FeAg7As4 (C2/c)

The starting structure is that of Li7VAs4 (C2/c), with V replaced by Fe, and Li replaced by Ag.

Method
VASP relaxed the atoms and the lattice in PBE, with PBE PAW potentials (Fe_pv, As, Ag), a 520 eV cutoff, Gaussian smearing of 0.1 eV and 5×5×3 k-points along the computed cell's own vectors. The spins are collinear and spin–orbit coupling is left out, so no moment has an orbital part. An atom's moment is the part within a sphere round it, so the atoms' moments needn't add up to the cell's. In a test, such moments on V to Ni lay typically 0.2 to 0.4 μB from measured ordered moments. In a test, a search of spin orders like the one below ended with antiparallel spins for three in four known antiferromagnets, and with parallel ones for seven in eight ferromagnets.

Computing times, on virtual CPUs of a shared Intel Xeon server
Method | k-points | Work | Runs | Total CPU time
PBE (VASP) | 5×5×3 | 1 cell of 24 atoms, relaxed | 5 | 6 h
A total includes any relaxation, mostly from another method's geometry, and further runs for band edges, spin states, other properties or references, whose cells and meshes can differ.

The PBE formation energy is against the pure elements, each relaxed by the same method, and has no fitted corrections. In a test on known compounds, such values lay typically 0.05 eV per atom from measured enthalpies, and over 0.18 in one case of ten.

Structure
The crystal is monoclinic, C2/c (No. 15), with a = 13.899 Å, b = 6.222 Å, c = 12.446 Å, β = 116.6°. These and the sites are of the conventional cell, and the computed one has 24 atoms.

Element | Site | Position | Spin moment in PBE (μB)
Fe | 4e | 0, 0.2595, 1/4 | 2.83
As | 8f | 0.3819, 0.0214, 0.5762 | −0.01
As | 8f | 0.1168, 0.0345, 0.1947 | −0.01
Ag | 8f | 0.2490, 0.2591, 0.1216 | 0.02
Ag | 4e | 0, 0.2447, 3/4 | 0.01
Ag | 8f | 0.2610, 0.2619, 0.3759 | 0.02
Ag | 8f | 0.0010, 0.2497, 0.5077 | 0.01

Results
Property | Method and value
Net spin moment of the 24-atom cell | PBE gives 6.14 μB
Formation energy | PBE gives 0.122 eV/atom
Volume | PBE gives 20.05 Å³ per atom

In PBE the state given has parallel spins, and no gap or one of under 0.1 eV. Its spins started with sizes of 3 μB on Fe. The crystal was first relaxed from a start with parallel spins, and one other pattern of signs was then tried at that geometry. The first state is the one given. The other had antiparallel spins that cancel, and lay 42 meV per atom of Fe above it. An order that wasn't tried may lie lower. The relaxation kept the symmetry of the atoms and their starting spins. Any distortions of under 0.02 Å were then averaged out.

As the formation energy is positive, the crystal is unstable against its elements in this method.